CdSc2Si2O8 (P-3c1)

CdSc2Si2O8 was derived from CaGa2Si2O8 (P-3c1; itself made from CaAl2Si2O8 by substitution) by replacing Ga by Sc, then replacing Ca by Cd.

Method
We optimised the atoms and lattice with plane-wave PBE in VASP, keeping the symmetry. For comparison we relaxed it with the machine-learned potential MACE-MPA-0.

Computing times, on virtual CPUs of a shared server
Method | k-points | One run
PBE (VASP) | 5×5×2 | 5.3 min on 2 CPUs
MACE-MPA-0 | n/a | under 1 s on 1 CPU
One run is the wall time to compute the 26-atom cell from scratch, at fixed geometry with those k-points, plus any analysis of its bands, orbitals and charges, which differs between methods.

Structure
{"space_group": "P-3c1 (No. 165)", "abc_angstrom": [5.379, 5.379, 15.153], "angles": [90, 90, 120], "sites": [["O", "12g", 0.0364, 0.6559, 0.0904], ["O", "4d", 0.3333, 0.6667, 0.2325], ["Si", "4d", 0.3333, 0.6667, 0.1254], ["Cd", "2b", 0, 0, 0], ["Sc", "4d", 0.6667, 0.3333, 0.1406]]}

Sc has 4 O at 1.92 to 2.02 Å; Cd has 6 O at 2.39 Å; Si has 4 O at 1.62 to 1.66 Å.

Properties
Property | Method and value
Band gap (eV) | PBE gives 3.73
Formation energy (eV/atom) | PBE gives −2.756, MACE-MPA-0 gives −2.917
Volume per atom (Å³) | PBE gives 14.60, MACE-MPA-0 gives 14.67
Bulk modulus (GPa) | MACE-MPA-0 gives 84
Harmonic-mean electron mass (m_e) | PBE gives 0.796

In PBE the gap is nearly direct; the valence edge is mainly O p.

Stability
At 0 K, MACE-MPA-0 finds no imaginary vibration at the zone centre.